Relaxed structures: In5Ga3Te3Se5

One point defect at a time was put into In5Ga3Te3Se5: Se vacancy (site 1 of 5); Se vacancy (site 2 of 5); Te vacancy (site 3 of 3). The perfect cell has 32 atoms. Its lattice was held, and the atoms relaxed.

In5Ga3Te3Se5 (P1), relaxed in r2SCAN+D3(BJ):
32
Lattice="0 8.0705 0 1.3844 4.0352 -6.8786 -15.9881 -2.0176 -6.5562" pbc="T T T"
Te -12.148 4.022 -11.891
Te -12.148 8.058 -11.891
In -13.822 2.005 -10.968
In -13.822 6.04 -10.968
Se -9.229 6.067 -10.011
Se -9.229 10.103 -10.011
Se -4.327 6.066 -8.999
Se -4.327 10.102 -8.999
In -8.157 4.049 -8.652
In -8.157 8.085 -8.652
Te -13.123 2.005 -8.276
Te -13.123 6.04 -8.276
Ga -5.568 4.048 -8.15
Ga -5.568 8.084 -8.15
Ga -14.615 -0.013 -7.432
Ga -14.615 4.022 -7.432
Se -9.974 4.049 -6.703
Se -9.974 8.084 -6.703
Se -1.383 6.039 -6.431
Se -1.383 10.074 -6.431
Te -4.666 4.047 -5.652
Te -4.666 8.083 -5.652
In -9.056 2.031 -5.267
In -9.056 6.066 -5.267
In -0.512 4.022 -4.936
In -0.512 8.057 -4.936
In -6.361 2.029 -4.688
In -6.361 6.064 -4.688
Se -1.916 4.022 -2.642
Se -1.916 8.057 -2.642
Ga -1.051 2.004 -1.366
Ga -1.051 6.04 -1.366

In5Ga3Te3Se5 (P1), relaxed in rVV10:
32
Lattice="0 8.267 0 1.4112 4.1335 -7.0457 -15.7861 -2.0667 -6.6123" pbc="T T T"
Te -11.892 4.121 -12.085
Te -11.892 8.254 -12.085
In -13.574 2.055 -11.116
In -13.574 6.188 -11.116
Se -9.154 6.217 -10.204
Se -9.154 10.35 -10.204
Se -4.135 6.213 -9.172
Se -4.135 10.347 -9.172
In -8.057 4.148 -8.82
In -8.057 8.282 -8.82
Te -12.856 2.053 -8.371
Te -12.856 6.187 -8.371
Ga -5.409 4.145 -8.31
Ga -5.409 8.278 -8.31
Ga -14.388 -0.013 -7.526
Ga -14.388 4.12 -7.526
Se -9.894 4.15 -6.808
Se -9.894 8.283 -6.808
Se -1.387 6.185 -6.571
Se -1.387 10.319 -6.571
Te -4.525 4.145 -5.742
Te -4.525 8.278 -5.742
In -8.974 2.081 -5.337
In -8.974 6.214 -5.337
In -0.521 4.12 -5.035
In -0.521 8.253 -5.035
In -6.228 2.076 -4.738
In -6.228 6.209 -4.738
Se -1.979 4.12 -2.709
Se -1.979 8.253 -2.709
Ga -1.084 2.054 -1.417
Ga -1.084 6.188 -1.417

In5Ga3Te3Se5 (P1), relaxed in r2SCAN+D4:
32
Lattice="0 8.0802 0 1.3871 4.0401 -6.8865 -16.0877 -2.0201 -6.5774" pbc="T T T"
Te -12.244 4.025 -11.918
Te -12.244 8.065 -11.918
In -13.919 2.005 -10.995
In -13.919 6.045 -10.995
Se -9.275 6.077 -10.031
Se -9.275 10.117 -10.031
Se -4.376 6.076 -9.015
Se -4.376 10.116 -9.015
In -8.208 4.056 -8.668
In -8.208 8.097 -8.668
Te -13.223 2.005 -8.3
Te -13.223 6.045 -8.3
Ga -5.616 4.056 -8.165
Ga -5.616 8.096 -8.165
Ga -14.714 -0.015 -7.453
Ga -14.714 4.025 -7.453
Se -10.024 4.056 -6.715
Se -10.024 8.096 -6.715
Se -1.385 6.044 -6.439
Se -1.385 10.084 -6.439
Te -4.709 4.055 -5.666
Te -4.709 8.095 -5.666
In -9.103 2.036 -5.28
In -9.103 6.076 -5.28
In -0.512 4.024 -4.944
In -0.512 8.064 -4.944
In -6.404 2.034 -4.701
In -6.404 6.074 -4.701
Se -1.914 4.024 -2.646
Se -1.914 8.064 -2.646
Ga -1.054 2.005 -1.367
Ga -1.054 6.045 -1.367

A neutral Se vacancy (site 1 of 5) in In5Ga3Te3Se5 (P1), 32-atom cell, relaxed in r2SCAN+D3(BJ):
31
Lattice="0 8.0705 0 1.3844 4.0352 -6.8786 -15.9881 -2.0176 -6.5562" pbc="T T T"
Te -12.157 8.061 -11.903
Te -12.428 4.023 -11.812
In -14.08 1.89 -11.037
In -14.078 6.159 -11.038
Se -9.164 6.063 -10.006
Se -9.142 10.102 -10.016
Se -4.252 6.066 -8.996
Se -4.244 10.095 -8.979
In -8.09 4.048 -8.642
In -8.104 8.08 -8.636
Te -13.126 1.93 -8.367
Te -13.128 6.115 -8.366
Ga -5.495 4.047 -8.151
Ga -5.503 8.077 -8.147
Ga -14.429 4.022 -7.467
Ga -14.657 -0.012 -7.417
Se -9.904 4.055 -6.691
Se -9.924 8.078 -6.683
Se -1.327 6.041 -6.221
Te -4.565 4.023 -5.657
Te -4.559 8.102 -5.657
In -8.993 2.028 -5.261
In -8.957 6.069 -5.263
In -0.852 3.55 -4.983
In -0.85 8.535 -4.984
In -6.292 2.025 -4.686
In -6.24 6.066 -4.682
Se -1.985 4.054 -2.492
Se -1.983 8.026 -2.491
Ga -0.754 6.039 -1.769
Ga -1.109 2.006 -1.192

A neutral Se vacancy (site 1 of 5) in In5Ga3Te3Se5 (P1), 32-atom cell, relaxed in rVV10:
31
Lattice="0 8.267 0 1.4112 4.1335 -7.0457 -15.7861 -2.0667 -6.6123" pbc="T T T"
Te -11.856 8.257 -12.07
Te -12.185 4.111 -11.972
In -13.859 1.909 -11.19
In -13.844 6.325 -11.193
Se -9.105 6.215 -10.21
Se -9.073 10.357 -10.226
Se -4.063 6.221 -9.181
Se -4.054 10.343 -9.159
In -7.998 4.153 -8.823
In -8.022 8.284 -8.817
Te -12.856 1.966 -8.465
Te -12.86 6.258 -8.463
Ga -5.348 4.149 -8.333
Ga -5.36 8.279 -8.326
Ga -14.411 -0.021 -7.479
Ga -14.159 4.112 -7.521
Se -9.829 4.162 -6.811
Se -9.871 8.288 -6.806
Se -1.321 6.182 -6.357
Te -4.431 4.114 -5.768
Te -4.415 8.317 -5.769
In -8.876 6.232 -5.354
In -8.924 2.083 -5.344
In -0.917 3.629 -5.102
In -0.905 8.733 -5.1
In -6.177 2.074 -4.746
In -6.099 6.223 -4.746
Se -2.022 4.15 -2.517
Se -2.017 8.211 -2.516
Ga -0.755 6.177 -1.765
Ga -1.113 2.049 -1.214

A neutral Se vacancy (site 1 of 5) in In5Ga3Te3Se5 (P1), 32-atom cell, relaxed in r2SCAN+D4:
31
Lattice="0 8.0802 0 1.3871 4.0401 -6.8865 -16.0877 -2.0201 -6.5774" pbc="T T T"
Te -12.257 8.07 -11.933
Te -12.529 4.027 -11.84
In -14.177 1.891 -11.062
In -14.175 6.166 -11.063
Se -9.206 6.07 -10.026
Se -9.186 10.114 -10.035
Se -4.299 6.073 -9.013
Se -4.292 10.108 -8.997
In -8.137 4.053 -8.658
In -8.15 8.09 -8.653
Te -13.228 1.931 -8.389
Te -13.23 6.123 -8.388
Ga -5.541 4.052 -8.166
Ga -5.548 8.088 -8.162
Ga -14.529 4.027 -7.49
Ga -14.76 -0.013 -7.439
Se -9.95 4.059 -6.704
Se -9.968 8.089 -6.697
Se -1.331 6.048 -6.228
Te -4.609 4.03 -5.67
Te -4.603 8.111 -5.671
In -9.036 2.031 -5.274
In -9.003 6.076 -5.277
In -0.851 3.555 -4.987
In -0.849 8.543 -4.987
In -6.334 2.028 -4.699
In -6.285 6.073 -4.695
Se -1.986 4.06 -2.495
Se -1.984 8.035 -2.495
Ga -0.756 6.047 -1.774
Ga -1.115 2.008 -1.192

A neutral Se vacancy (site 2 of 5) in In5Ga3Te3Se5 (P1), 32-atom cell, relaxed in r2SCAN+D3(BJ):
31
Lattice="0 8.0705 0 1.3844 4.0352 -6.8786 -15.9881 -2.0176 -6.5562" pbc="T T T"
Te -12.091 3.977 -11.88
Te -12.108 8.039 -11.874
In -13.808 1.982 -10.969
In -13.777 6.001 -10.975
Se -9.237 6.055 -10.027
Se -4.309 10.153 -9.067
Se -4.348 6.124 -9.04
In -8.256 8.338 -8.928
In -8.053 4.37 -8.387
Te -13.085 1.974 -8.279
Te -13.09 6.009 -8.28
Ga -5.646 8.166 -8.23
Ga -5.426 4.061 -8.144
Ga -14.571 -0.044 -7.423
Ga -14.574 3.993 -7.423
Se -10.017 4.025 -6.692
Se -9.897 7.987 -6.715
Se -1.361 6.016 -6.439
Se -1.364 10.043 -6.433
Te -4.757 8.067 -5.726
Te -4.656 4.08 -5.619
In -9.075 1.956 -5.316
In -0.498 3.996 -4.944
In -9.343 5.936 -4.856
In -0.475 8.029 -4.944
In -6.518 6.067 -4.77
In -6.382 2.046 -4.733
Se -1.878 3.995 -2.636
Se -1.869 8.032 -2.644
Ga -1.012 1.978 -1.359
Ga -1.018 6.012 -1.357

A neutral Se vacancy (site 2 of 5) in In5Ga3Te3Se5 (P1), 32-atom cell, relaxed in rVV10:
31
Lattice="0 8.267 0 1.4112 4.1335 -7.0457 -15.7861 -2.0667 -6.6123" pbc="T T T"
Te -11.837 4.094 -12.079
Te -11.836 8.264 -12.079
In -13.569 2.046 -11.128
In -13.528 6.18 -11.135
Se -9.113 6.226 -10.177
Se -4.16 6.231 -9.252
In -7.97 8.207 -8.675
In -7.962 4.272 -8.65
Te -12.818 2.048 -8.387
Te -12.826 6.174 -8.384
Ga -5.244 4.081 -8.338
Ga -5.244 8.383 -8.342
Ga -14.339 -0.02 -7.53
Ga -14.35 4.109 -7.525
Se -9.911 4.163 -6.813
Se -9.907 8.274 -6.813
Se -1.368 6.18 -6.594
Se -1.392 10.303 -6.59
Te -4.547 4.216 -5.755
Te -4.553 8.221 -5.756
In -8.981 2.083 -5.382
In -0.516 4.105 -5.062
In -0.485 8.248 -5.06
In -6.619 6.215 -4.981
In -6.219 2.085 -4.848
In -9.614 6.21 -4.767
Se -1.947 4.107 -2.716
Se -1.931 8.246 -2.719
Se -5.497 6.234 -2.322
Ga -1.035 2.046 -1.415
Ga -1.052 6.175 -1.407

A neutral Se vacancy (site 2 of 5) in In5Ga3Te3Se5 (P1), 32-atom cell, relaxed in r2SCAN+D4:
31
Lattice="0 8.0802 0 1.3871 4.0401 -6.8865 -16.0877 -2.0201 -6.5774" pbc="T T T"
Te -12.19 3.978 -11.906
Te -12.206 8.043 -11.902
In -13.904 1.979 -10.994
In -13.875 6.004 -10.999
Se -9.284 6.066 -10.05
Se -4.394 6.137 -9.058
Se -4.36 10.173 -9.083
In -8.304 8.348 -8.949
In -8.102 4.391 -8.396
Te -13.186 1.972 -8.301
Te -13.189 6.012 -8.301
Ga -5.473 4.076 -8.156
Ga -5.693 8.18 -8.246
Ga -14.671 -0.049 -7.443
Ga -14.674 3.994 -7.444
Se -10.07 4.031 -6.709
Se -9.944 8 -6.731
Se -1.361 6.018 -6.445
Se -1.364 10.051 -6.439
Te -4.8 8.083 -5.741
Te -4.694 4.089 -5.632
In -9.122 1.962 -5.333
In -0.497 3.996 -4.949
In -9.388 5.943 -4.874
In -0.475 8.034 -4.95
In -6.559 6.077 -4.784
In -6.426 2.056 -4.747
Se -1.877 3.995 -2.639
Se -1.868 8.037 -2.646
Ga -1.015 1.976 -1.359
Ga -1.02 6.015 -1.357

A neutral Te vacancy (site 3 of 3) in In5Ga3Te3Se5 (P1), 32-atom cell, relaxed in r2SCAN+D3(BJ):
31
Lattice="0 8.0705 0 1.3844 4.0352 -6.8786 -15.9881 -2.0176 -6.5562" pbc="T T T"
Te -12.195 4.031 -11.86
Te -12.203 8.059 -11.866
In -13.859 2.012 -10.927
In -13.885 6.043 -10.944
Se -9.202 6.113 -10.09
Se -9.204 10.046 -10.089
Se -4.291 6.053 -8.963
Se -4.287 10.104 -8.958
In -8.315 4.044 -8.733
Ga -5.667 4.041 -8.741
In -8.145 8.079 -8.654
Te -13.168 2.006 -8.235
Te -13.19 6.048 -8.249
Ga -5.574 8.077 -8.082
Ga -14.68 -0.003 -7.397
Ga -14.676 4.022 -7.403
Se -9.935 4.048 -6.696
Se -9.845 8.077 -6.625
Se -1.461 6.03 -6.378
Se -1.452 10.095 -6.379
Te -4.726 8.079 -5.586
In -8.851 2.056 -5.255
In -8.846 6.032 -5.249
In -0.552 4.029 -4.885
In -0.582 8.061 -4.904
In -6.101 2.5 -4.744
In -6.097 5.586 -4.738
Se -1.997 4.028 -2.613
Se -1.973 8.063 -2.603
Ga -1.128 2.012 -1.321
Ga -1.123 6.044 -1.326

A neutral Te vacancy (site 3 of 3) in In5Ga3Te3Se5 (P1), 32-atom cell, relaxed in rVV10:
31
Lattice="0 8.267 0 1.4112 4.1335 -7.0457 -15.7861 -2.0667 -6.6123" pbc="T T T"
Te -11.94 4.116 -12.033
Te -11.948 8.248 -12.039
In -13.617 2.051 -11.05
In -13.635 6.18 -11.071
Se -9.109 6.271 -10.294
Se -9.111 10.309 -10.293
Se -4.109 6.216 -9.176
Se -4.103 10.36 -9.17
In -8.231 4.155 -8.892
Ga -5.518 4.151 -8.899
In -8.04 8.29 -8.826
Te -12.899 2.041 -8.306
Te -12.921 6.188 -8.323
Ga -5.41 8.287 -8.265
Ga -14.455 -0.015 -7.468
Ga -14.444 4.111 -7.476
Se -9.884 4.166 -6.813
Se -9.774 8.286 -6.749
Se -1.477 6.16 -6.494
Se -1.459 10.328 -6.498
Te -4.562 8.289 -5.707
In -8.763 2.124 -5.355
In -8.746 6.193 -5.342
In -0.568 4.114 -4.96
In -0.589 8.242 -4.986
In -5.945 2.562 -4.851
In -5.927 5.733 -4.849
Se -2.063 4.114 -2.652
Se -2.032 8.245 -2.649
Ga -1.15 6.181 -1.351
Ga -1.161 2.046 -1.344

A neutral Te vacancy (site 3 of 3) in In5Ga3Te3Se5 (P1), 32-atom cell, relaxed in r2SCAN+D4:
31
Lattice="0 8.0802 0 1.3871 4.0401 -6.8865 -16.0877 -2.0201 -6.5774" pbc="T T T"
Te -12.294 4.037 -11.887
Te -12.301 8.069 -11.892
In -13.958 2.014 -10.955
In -13.983 6.051 -10.97
Se -9.249 6.121 -10.111
Se -9.251 10.056 -10.11
Se -4.339 6.059 -8.976
Se -4.335 10.116 -8.971
In -8.366 4.048 -8.754
Ga -5.715 4.046 -8.761
In -8.195 8.088 -8.671
Te -13.27 2.009 -8.259
Te -13.29 6.056 -8.272
Ga -5.622 8.087 -8.094
Ga -14.779 -0.003 -7.418
Ga -14.776 4.028 -7.424
Se -9.981 4.052 -6.712
Se -9.893 8.086 -6.639
Se -1.46 6.038 -6.387
Se -1.452 10.106 -6.388
Te -4.771 8.088 -5.597
In -8.899 2.058 -5.269
In -8.896 6.039 -5.263
In -0.552 4.034 -4.894
In -0.583 8.071 -4.911
In -6.149 2.502 -4.751
In -6.145 5.594 -4.746
Se -1.992 4.033 -2.617
Se -1.972 8.073 -2.607
Ga -1.128 2.014 -1.323
Ga -1.124 6.052 -1.327
